Relaxed structures: CoNiSi2

Films of CoNiSi2 with (001) faces were cut to different thicknesses. Each has the bulk's composition, and bare surfaces. The in-plane lattice was held at the bulk's, and all atoms relaxed.

The (001) surface of CoNiSi2 (P21), 4.4 Å film, relaxed in r2SCAN (VASP):
8
Lattice="4.4107 0 0 0 4.4163 0 0 0 16.1273" pbc="T T F"
Ni 0.465 2.87 6.736
Si 2.702 3.734 6.664
Si 0.461 0.669 7.177
Co 2.658 1.56 7.366
Co 1.733 3.768 8.761
Si 3.931 2.877 8.951
Ni 3.926 0.661 9.391
Si 1.689 1.526 9.463

The (001) surface of CoNiSi2 (P21), 8.8 Å film, relaxed in r2SCAN (VASP):
16
Lattice="4.4107 0 0 0 4.4163 0 0 0 20.55" pbc="T T F"
Si 2.691 3.719 6.597
Ni 0.5 2.862 6.663
Si 0.47 0.655 7.165
Co 2.7 1.541 7.446
Si 3.974 2.912 8.737
Co 1.74 3.792 8.792
Si 1.784 1.545 9.544
Ni 3.972 0.639 9.63
Ni 0.4 2.847 10.92
Si 2.588 3.753 11.006
Si 0.397 0.704 11.813
Co 2.631 1.584 11.758
Co 1.672 3.75 13.104
Si 3.901 2.863 13.385
Ni 3.872 0.654 13.887
Si 1.681 1.511 13.953

The (001) surface of CoNiSi2 (P21), 13.3 Å film, relaxed in r2SCAN (VASP):
24
Lattice="4.4107 0 0 0 4.4163 0 0 0 24.9727" pbc="T T F"
Ni 0.499 2.849 6.649
Si 2.682 3.707 6.573
Si 0.473 0.639 7.136
Co 2.698 1.532 7.448
Si 3.974 2.921 8.714
Co 1.741 3.791 8.797
Si 1.787 1.543 9.545
Ni 3.967 0.648 9.634
Ni 0.414 2.852 10.922
Si 2.589 3.75 10.974
Si 0.405 0.694 11.808
Co 2.65 1.572 11.831
Co 1.702 3.78 13.142
Si 3.946 2.902 13.165
Si 1.763 1.542 13.999
Ni 3.937 0.644 14.051
Ni 0.385 2.856 15.339
Si 2.565 3.751 15.428
Co 2.611 1.583 16.176
Si 0.378 0.713 16.258
Co 1.653 3.74 17.525
Si 3.879 2.847 17.837
Ni 3.852 0.641 18.323
Si 1.669 1.499 18.399
